Relaxed structures: WAu5

Biaxial strain was applied to WAu5 in the (0001) plane. Positive strain is tensile. The atoms and the rest of the lattice relaxed, so that the only stress is the imposed one.

WAu5 (P-62m), relaxed in r2SCAN (VASP):
{"group": "P-62m", "cell": {"a": 4.968, "c": 4.797}, "sites": [["Au", "2c", "1/3", "2/3", 0], ["Au", "3g", 0, 0.3193, 0.5], ["W", "1a", 0, 0, 0]]}

WAu5 (P-62m), relaxed in PBEsol (GPAW):
{"group": "P-62m", "cell": {"a": 4.948, "c": 4.771}, "sites": [["Au", "2c", "1/3", "2/3", 0], ["Au", "3g", 0, 0.3207, 0.5], ["W", "1a", 0, 0, 0]]}

WAu5 (P-62m), relaxed in LDA (VASP):
{"group": "P-62m", "cell": {"a": 4.894, "c": 4.726}, "sites": [["Au", "2c", "1/3", "2/3", 0], ["Au", "3g", 0, 0.3208, 0.5], ["W", "1a", 0, 0, 0]]}

WAu5 (P-62m), relaxed in vdW-DF (SIESTA):
{"group": "P-62m", "cell": {"a": 5.113, "c": 4.928}, "sites": [["Au", "2c", "1/3", "2/3", 0], ["Au", "3g", 0, 0.3196, 0.5], ["W", "1a", 0, 0, 0]]}

WAu5 (P-62m), -1.2% biaxial strain in the (0001) plane, relaxed in r2SCAN (VASP):
{"group": "P-62m", "cell": {"a": 4.909, "c": 4.855}, "sites": [["Au", "2c", "1/3", "2/3", 0], ["Au", "3g", 0, 0.3209, 0.5], ["W", "1a", 0, 0, 0]]}

WAu5 (P-62m), -1.2% biaxial strain in the (0001) plane, relaxed in PBEsol (GPAW):
{"group": "P-62m", "cell": {"a": 4.888, "c": 4.827}, "sites": [["Au", "2c", "1/3", "2/3", 0], ["Au", "3g", 0, 0.3221, 0.5], ["W", "1a", 0, 0, 0]]}

WAu5 (P-62m), +1.2% biaxial strain in the (0001) plane, relaxed in r2SCAN (VASP):
{"group": "P-62m", "cell": {"a": 5.028, "c": 4.741}, "sites": [["Au", "2c", "1/3", "2/3", 0], ["Au", "3g", 0, 0.3176, 0.5], ["W", "1a", 0, 0, 0]]}

WAu5 (P-62m), +1.2% biaxial strain in the (0001) plane, relaxed in PBEsol (GPAW):
{"group": "P-62m", "cell": {"a": 5.007, "c": 4.717}, "sites": [["Au", "2c", "1/3", "2/3", 0], ["Au", "3g", 0, 0.3191, 0.5], ["W", "1a", 0, 0, 0]]}

WAu5 (P-62m), +2.4% biaxial strain in the (0001) plane, relaxed in r2SCAN (VASP):
{"group": "P-62m", "cell": {"a": 5.087, "c": 4.687}, "sites": [["Au", "2c", "1/3", "2/3", 0], ["Au", "3g", 0, 0.3159, 0.5], ["W", "1a", 0, 0, 0]]}

WAu5 (P-62m), +2.4% biaxial strain in the (0001) plane, relaxed in PBEsol (GPAW):
{"group": "P-62m", "cell": {"a": 5.066, "c": 4.665}, "sites": [["Au", "2c", "1/3", "2/3", 0], ["Au", "3g", 0, 0.3175, 0.5], ["W", "1a", 0, 0, 0]]}

WAu5 (P-62m), +2.4% biaxial strain in the (0001) plane, relaxed in LDA (VASP):
{"group": "P-62m", "cell": {"a": 5.012, "c": 4.618}, "sites": [["Au", "2c", "1/3", "2/3", 0], ["Au", "3g", 0, 0.3177, 0.5], ["W", "1a", 0, 0, 0]]}

WAu5 (P-62m), +2.4% biaxial strain in the (0001) plane, relaxed in vdW-DF (SIESTA):
{"group": "P-62m", "cell": {"a": 5.235, "c": 4.825}, "sites": [["Au", "2c", "1/3", "2/3", 0], ["Au", "3g", 0, 0.3171, 0.5], ["W", "1a", 0, 0, 0]]}

WAu5 (P-62m), +2.4% biaxial strain in the (0001) plane, other dimensions held, relaxed in r2SCAN (VASP):
{"group": "P-62m", "cell": {"a": 5.087, "c": 4.797}, "sites": [["Au", "2c", "1/3", "2/3", 0], ["Au", "3g", 0, 0.3157, 0.5], ["W", "1a", 0, 0, 0]]}

WAu5 (P-62m), +2.4% biaxial strain in the (0001) plane, other dimensions held, relaxed in PBEsol (GPAW):
{"group": "P-62m", "cell": {"a": 5.066, "c": 4.771}, "sites": [["Au", "2c", "1/3", "2/3", 0], ["Au", "3g", 0, 0.3174, 0.5], ["W", "1a", 0, 0, 0]]}
